Relaxed structures: ZnS

Hydrostatic pressure was applied to ZnS. The atoms and the lattice relaxed at each pressure.

ZnS (F-43m), at 1.5 GPa, relaxed in PBE (Quantum ESPRESSO):
{"group": "F-43m", "cell": {"a": 5.414}, "sites": [["S", "4d", 0.25, 0.25, 0.75], ["Zn", "4a", 0, 0, 0]]}

ZnS (F-43m), at 3 GPa, relaxed in PBE (Quantum ESPRESSO):
{"group": "F-43m", "cell": {"a": 5.379}, "sites": [["S", "4c", 0.25, 0.25, 0.25], ["Zn", "4a", 0, 0, 0]]}
